Relaxed structures: CaPbTi2O6

In CaPbTi2O6, every Pb atom was replaced by Sn or Ba. Each began in the structure of CaPbTi2O6, and the atoms and the lattice relaxed within its symmetry.

CaPbTi2O6 (P4mm), relaxed in optB88-vdW (SIESTA):
{"group": "P4mm", "cell": {"a": 3.896, "c": 8.139}, "sites": [["Ca", "1a", 0, 0, 0.967], ["O", "1b", 0.5, 0.5, 0.0107], ["O", "1b", 0.5, 0.5, 0.5171], ["O", "2c", 0, 0.5, 0.2584], ["O", "2c", 0, 0.5, 0.7794], ["Pb", "1a", 0, 0, 0.4768], ["Ti", "1b", 0.5, 0.5, 0.231], ["Ti", "1b", 0.5, 0.5, 0.7439]]}

CaSnTi2O6 (P4mm), relaxed in r2SCAN (our DFT code) (doubtful):
{"group": "P4mm", "cell": {"a": 3.779, "c": 8.911}, "sites": [["Ca", "1a", 0, 0, 0.9325], ["O", "1b", 0.5, 0.5, 0.0323], ["O", "1b", 0.5, 0.5, 0.5272], ["O", "2c", 0, 0.5, 0.2824], ["O", "2c", 0, 0.5, 0.7826], ["Sn", "1a", 0, 0, 0.4482], ["Ti", "1b", 0.5, 0.5, 0.2273], ["Ti", "1b", 0.5, 0.5, 0.7246]]}

CaSnTi2O6 (P4mm), relaxed in PBEsol (our DFT code):
{"group": "P4mm", "cell": {"a": 3.78, "c": 8.686}, "sites": [["Ca", "1a", 0, 0, 0.9361], ["O", "1b", 0.5, 0.5, 0.0271], ["O", "1b", 0.5, 0.5, 0.5247], ["O", "2c", 0, 0.5, 0.2801], ["O", "2c", 0, 0.5, 0.783], ["Sn", "1a", 0, 0, 0.4521], ["Ti", "1b", 0.5, 0.5, 0.2278], ["Ti", "1b", 0.5, 0.5, 0.728]]}

CaSnTi2O6 (P4mm), relaxed in r2SCAN+rVV10 (our DFT code):
{"group": "P4mm", "cell": {"a": 3.799, "c": 8.544}, "sites": [["Ca", "1a", 0, 0, 0.9403], ["O", "1b", 0.5, 0.5, 0.0255], ["O", "1b", 0.5, 0.5, 0.5215], ["O", "2c", 0, 0.5, 0.2789], ["O", "2c", 0, 0.5, 0.7825], ["Sn", "1a", 0, 0, 0.4533], ["Ti", "1b", 0.5, 0.5, 0.2296], ["Ti", "1b", 0.5, 0.5, 0.729]]}

CaSnTi2O6 (P4mm), relaxed in optB88-vdW (SIESTA):
{"group": "P4mm", "cell": {"a": 3.848, "c": 8.524}, "sites": [["Ca", "1a", 0, 0, 0.9477], ["O", "1b", 0.5, 0.5, 0.0203], ["O", "1b", 0.5, 0.5, 0.5227], ["O", "2c", 0, 0.5, 0.2722], ["O", "2c", 0, 0.5, 0.7833], ["Sn", "1a", 0, 0, 0.4589], ["Ti", "1b", 0.5, 0.5, 0.2275], ["Ti", "1b", 0.5, 0.5, 0.734]]}

CaBaTi2O6 (P4mm), relaxed in r2SCAN (our DFT code) (doubtful):
{"group": "P4mm", "cell": {"a": 3.912, "c": 7.98}, "sites": [["Ba", "1a", 0, 0, 0.4945], ["Ca", "1a", 0, 0, 0.9847], ["O", "1b", 0.5, 0.5, 0.0056], ["O", "1b", 0.5, 0.5, 0.5166], ["O", "2c", 0, 0.5, 0.2458], ["O", "2c", 0, 0.5, 0.7739], ["Ti", "1b", 0.5, 0.5, 0.2305], ["Ti", "1b", 0.5, 0.5, 0.7507]]}

CaBaTi2O6 (P4mm), relaxed in PBEsol (our DFT code):
{"group": "P4mm", "cell": {"a": 3.898, "c": 7.906}, "sites": [["Ba", "1a", 0, 0, 0.4948], ["Ca", "1a", 0, 0, 0.9853], ["O", "1b", 0.5, 0.5, 0.005], ["O", "1b", 0.5, 0.5, 0.5135], ["O", "2c", 0, 0.5, 0.2471], ["O", "2c", 0, 0.5, 0.7726], ["Ti", "1b", 0.5, 0.5, 0.2334], ["Ti", "1b", 0.5, 0.5, 0.7506]]}

CaBaTi2O6 (P4mm), relaxed in r2SCAN+rVV10 (our DFT code):
{"group": "P4mm", "cell": {"a": 3.908, "c": 7.891}, "sites": [["Ba", "1a", 0, 0, 0.497], ["Ca", "1a", 0, 0, 0.9906], ["O", "1b", 0.5, 0.5, 0.0046], ["O", "1b", 0.5, 0.5, 0.512], ["O", "2c", 0, 0.5, 0.2439], ["O", "2c", 0, 0.5, 0.7717], ["Ti", "1b", 0.5, 0.5, 0.2342], ["Ti", "1b", 0.5, 0.5, 0.7522]]}

CaBaTi2O6 (P4mm), relaxed in optB88-vdW (SIESTA):
{"group": "P4mm", "cell": {"a": 3.943, "c": 7.984}, "sites": [["Ba", "1a", 0, 0, 0.4964], ["Ca", "1a", 0, 0, 0.9895], ["O", "1b", 0.5, 0.5, 0.0047], ["O", "1b", 0.5, 0.5, 0.5133], ["O", "2c", 0, 0.5, 0.2445], ["O", "2c", 0, 0.5, 0.7724], ["Ti", "1b", 0.5, 0.5, 0.2329], ["Ti", "1b", 0.5, 0.5, 0.7515]]}

CaBaTi2O6 (P4mm), held on the lattice of CaPbTi2O6, relaxed in r2SCAN (our DFT code) (doubtful):
{"group": "P4mm", "cell": {"a": 3.844, "c": 8.337}, "sites": [["Ba", "1a", 0, 0, 0.4869], ["Ca", "1a", 0, 0, 0.9696], ["O", "1b", 0.5, 0.5, 0.007], ["O", "1b", 0.5, 0.5, 0.5295], ["O", "2c", 0, 0.5, 0.2509], ["O", "2c", 0, 0.5, 0.7796], ["Ti", "1b", 0.5, 0.5, 0.2198], ["Ti", "1b", 0.5, 0.5, 0.7481]]}

CaBaTi2O6 (P4mm), held on the lattice of CaPbTi2O6, relaxed in PBEsol (our DFT code):
{"group": "P4mm", "cell": {"a": 3.842, "c": 8.181}, "sites": [["Ba", "1a", 0, 0, 0.4883], ["Ca", "1a", 0, 0, 0.9719], ["O", "1b", 0.5, 0.5, 0.0065], ["O", "1b", 0.5, 0.5, 0.5237], ["O", "2c", 0, 0.5, 0.2521], ["O", "2c", 0, 0.5, 0.7777], ["Ti", "1b", 0.5, 0.5, 0.2244], ["Ti", "1b", 0.5, 0.5, 0.7476]]}

CaBaTi2O6 (P4mm), held on the lattice of CaPbTi2O6, relaxed in r2SCAN+rVV10 (our DFT code):
{"group": "P4mm", "cell": {"a": 3.855, "c": 8.076}, "sites": [["Ba", "1a", 0, 0, 0.4932], ["Ca", "1a", 0, 0, 0.9819], ["O", "1b", 0.5, 0.5, 0.0056], ["O", "1b", 0.5, 0.5, 0.519], ["O", "2c", 0, 0.5, 0.2475], ["O", "2c", 0, 0.5, 0.7752], ["Ti", "1b", 0.5, 0.5, 0.2275], ["Ti", "1b", 0.5, 0.5, 0.7493]]}

CaBaTi2O6 (P4mm), held on the lattice of CaPbTi2O6, relaxed in optB88-vdW (SIESTA):
{"group": "P4mm", "cell": {"a": 3.896, "c": 8.139}, "sites": [["Ba", "1a", 0, 0, 0.4931], ["Ca", "1a", 0, 0, 0.9825], ["O", "1b", 0.5, 0.5, 0.0054], ["O", "1b", 0.5, 0.5, 0.5191], ["O", "2c", 0, 0.5, 0.2473], ["O", "2c", 0, 0.5, 0.7753], ["Ti", "1b", 0.5, 0.5, 0.2273], ["Ti", "1b", 0.5, 0.5, 0.7492]]}
